Computed properties of Ca4La3YIr4Zn4 (C2)

This crystal was built from CaLaIrZn (Amm2) by replacing 25% of the La by Y in an ordered pattern.

Method
Structure relaxed by r2SCAN in our DFT code. Also run on that structure: the hybrid HSEsol+SOC (our DFT code). Relaxed separately: the hybrid HSE06 (our DFT code) and PBEsol (our DFT code).

Computing times, on virtual CPUs of a shared AMD EPYC server
Method | k-points | One run
r2SCAN (our DFT code) | 5×5×5 | 3.9 min on 4 CPUs
r2SCAN (VASP) | 5×5×5 | not given
PBEsol (our DFT code) | 5×5×5 | 4.2 min on 1 CPU
r2SCAN+SOC (our DFT code) | 5×5×5 | 2.9 min on 8 CPUs
HSEsol+SOC (our DFT code) | 5×5×5 | 17 min on 16 CPUs
HSE06 (our DFT code) | 5×5×5 | 1.9 min on 12 CPUs
One run is the wall time to compute the 16-atom cell from scratch, at fixed geometry with those k-points, plus any analysis of its bands, orbitals and charges, which differs between methods.

HSE06 tends to make a metal's bands too wide and its moments too large, so a GGA is often nearer to measurement. HSEsol+SOC tends to make a metal's bands too wide and its moments too large, so a GGA is often nearer to measurement. HSEsol is HSE06's screened hybrid on PBEsol in place of PBE. The density of states is a broadened average over interpolated bands, and can be 20% or more from the value at the Fermi level itself.

Properties
Formation energy (eV/atom): r2SCAN gives −0.536, HSE06 gives −0.495, PBEsol gives −0.442
Volume per atom (Å³): r2SCAN gives 24.15, HSE06 gives 24.51, PBEsol gives 23.31
Density of states within 0.4 eV of E_F (states/eV per atom): r2SCAN gives 0.61, HSE06 gives 0.53, PBEsol gives 0.64, HSEsol+SOC gives 0.53

It has no band gap in r2SCAN. It has none in HSEsol+SOC or HSE06 either.

Stability
At 0 K, the machine-learned potential SevenNet-l3i5 finds no imaginary vibration at the zone centre.

Structure
data_Ca4La3YIr4Zn4
_symmetry_space_group_name_H-M 'C2'
_symmetry_Int_Tables_number 5
_cell_length_a 9.224
_cell_length_b 11.313
_cell_length_c 8.286
_cell_angle_alpha 90
_cell_angle_beta 116.66
_cell_angle_gamma 90
loop_
_atom_site_label
_atom_site_fract_x
_atom_site_fract_y
_atom_site_fract_z
Ca1 0.2517 0.2506 0.1235
Ca2 0.2497 0.2485 0.6275
Zn1 0 0.8252 0
Zn2 0 0.8299 0.5
Zn3 0.0011 0.3323 0.2448
Y1 0 0.5301 0
La1 0 0.5306 0.5
La2 0.0012 0.0306 0.7525
Ir1 0.2507 0.968 0.1211
Ir2 0.2489 0.4685 0.3701